Crystal record: Cd3Zn3P4 (P-43m)

Cd3Zn3P4 was modelled from Mg3Zn3P4 (P-43m; itself made from Zn3P2 by substitution) by replacing Mg by Cd.

VASP relaxed the cell in PBE, with PBE PAW potentials (P, Zn, Cd), a 500 eV cutoff, Gaussian smearing of 0.1 eV. A copy was also relaxed with the machine-learned potential PET-OMat-S.

Computing times, on virtual CPUs of a shared server
Method | k-points | One run
PBE (VASP) | 5×5×5 | 85 s on 1 CPU
PET-OMat-S | n/a | under 1 s on 1 CPU
One run is the wall time to compute the 10-atom cell from scratch, at fixed geometry with those k-points, plus any analysis of its bands, orbitals and charges, which differs between methods.

A machine-learned potential finds that this structure, once disturbed, distorts and gains at least 138 meV per atom. The formation energy's elemental references include orthorhombic P.

The crystal is cubic (P-43m). Its primitive cell in POSCAR format:
Cd3Zn3P4
1.0
5.9818 0 0
0 5.9818 0
0 0 5.9818
Cd P Zn
3 4 3
Direct
0 0.5 0
0 0 0.5
0.5 0 0
0.2739 0.7261 0.7261
0.7261 0.7261 0.2739
0.7261 0.2739 0.7261
0.2739 0.2739 0.2739
0.5 0 0.5
0.5 0.5 0
0 0.5 0.5

Property | PBE | PET-OMat-S
Formation energy (eV/atom) | 0.080 | 0.066
Volume per atom (Å³) | 21.40 | 21.52
Bulk modulus (GPa) | n/a | 56

It has no band gap in PBE.

At 0 K, PET-OMat-S finds it unstable, with imaginary vibration in a supercell of 80 atoms (down to 48i cm⁻¹). In PBE it is unstable against its elements.